Computed properties of ZrSnS3Te (P1)

ZrSnS3Te was built from Sn2S3Te (C2; itself made from SnS2 by substitution) by making a 1 + 1 superlattice of Sn and Zr (100) planes (on the ordered crystal's own axes).

We optimised the atoms and lattice with plane-wave r2SCAN in VASP. We then ran G0W0@PBE (VASP) on the result. For comparison we relaxed it with PBEsol (VASP).

Computing times, on virtual CPUs of a shared server
Method | k-points | One run
r2SCAN (VASP) | 5×4×5 | not given
r2SCAN (GPAW) | 5×4×5 | 4.3 min on 6 CPUs
PBEsol (VASP) | 5×4×5 | not given
GLLB-SC (GPAW) | 5×4×5 | 2.3 min on 2 CPUs
PBE0@PBE (GPAW) | 3×3×3 | 1.8 min on 2 CPUs
G0W0@PBE (VASP) | 2×2×2 | not given
One run is the wall time to compute the 6-atom cell from scratch, at fixed geometry with those k-points, plus any analysis of its bands, orbitals and charges, which differs between methods.

The G0W0@PBE gap is rough, as its k-mesh is coarse. Spin-orbit coupling is left out of the properties listed below, though the crystal holds Te. The formation energy's elemental references include the S8 molecule.

The crystal is triclinic (P1). Its primitive cell in extended XYZ format, in Å:
6
Lattice="0.0262 -5.9848 0.0566 -6.1779 0.0269 -0.0496 -2.732 -2.9313 -5.342" pbc="T T T"
S -2.73 -5.105 -2.656
S -2.717 -8.214 -5.217
S -6.162 -2.199 -2.595
Zr -1.362 -6.616 -1.352
Sn -7.469 -3.649 -4.039
Te -3.116 -2.395 -0.107

Property | r2SCAN | G0W0@PBE | PBEsol
Band gap (eV) | 1.04 | 1.78 | 0.72
Formation energy (eV/atom) | −0.784 | n/a | −0.595
Volume per atom (Å³) | 32.95 | n/a | 30.37
Harmonic-mean electron mass (m_e) | 0.666 | n/a | 0.969
Harmonic-mean hole mass (m_e) | n/a | n/a | 1.17

In r2SCAN the gap is indirect; the valence edge is mainly Te p and S p; the conduction edge is mainly Zr d and Sn s. GLLB-SC in the program GPAW disagrees on the harmonic-mean hole mass, giving 1.66 m_e. The hybrid PBE0@PBE in the program GPAW disagrees on the band gap, giving 2.35 eV.

At 0 K, the machine-learned potential PET-OMAD-S finds no imaginary vibration in a supercell of 48 atoms.